Computed properties of Li2HfS2Se (C2/m)

Li2HfS2Se was derived from Cu2HfS2Se (C2/m) by replacing Cu by Li.

How was it computed?
Structure relaxed by PBEsol in the program GPAW. Also run on that structure: the hybrid HSE06 (VASP). Relaxed separately: the machine-learned potential PET-OMAD-S.

Computing times, on virtual CPUs of a shared Intel Xeon server
Method | k-points | One run
PBEsol (GPAW) | 7×4×7 | 4.4 min on 6 CPUs
r2SCAN (VASP) | 7×4×7 | not given
HSE06 (VASP) | 4×2×4 | not given
PET-OMAD-S | n/a | under 1 s on 1 CPU
One run is the wall time to compute the 12-atom cell from scratch, at fixed geometry with those k-points, plus any analysis of its bands, orbitals and charges, which differs between methods.

An atom moved by 1.9 Å as the cell relaxed, so its bonds may not be those that it was built with. The formation energy's elemental references include the S8 molecule.

What does the calculation predict?
Property | PBEsol | HSE06 | PET-OMAD-S
Band gap (eV) | 0.99 | 1.90 | n/a
Formation energy (eV/atom) | −1.384 | n/a | −1.396
Volume per atom (Å³) | 20.55 | n/a | 20.25

In PBEsol the gap is indirect; the valence edge is mainly S p and Se p; the conduction edge is mainly Hf d. LMBJ in the program VASP has no result, as it failed a test of convergence.

What is known of its stability?
At 0 K, PET-OMAD-S finds it unstable against strain.

Where are the atoms?
{"space_group": "C2/m (No. 12)", "abc_angstrom": [19.183, 3.728, 6.899], "angles": [90, 92.01, 90], "sites": [["S", "4i", 0.1018, 0, 0.1093], ["S", "4i", 0.4246, 0, 0.3417], ["Li", "4i", 0.0231, 0, 0.801], ["Li", "4i", 0.632, 0, 0.3624], ["Se", "4i", 0.7586, 0, 0.2363], ["Hf", "4i", 0.3387, 0, 0.0859]]}

Hf has 3 S at 2.37 to 2.59 and 3 Se at 2.65 to 2.85 Å.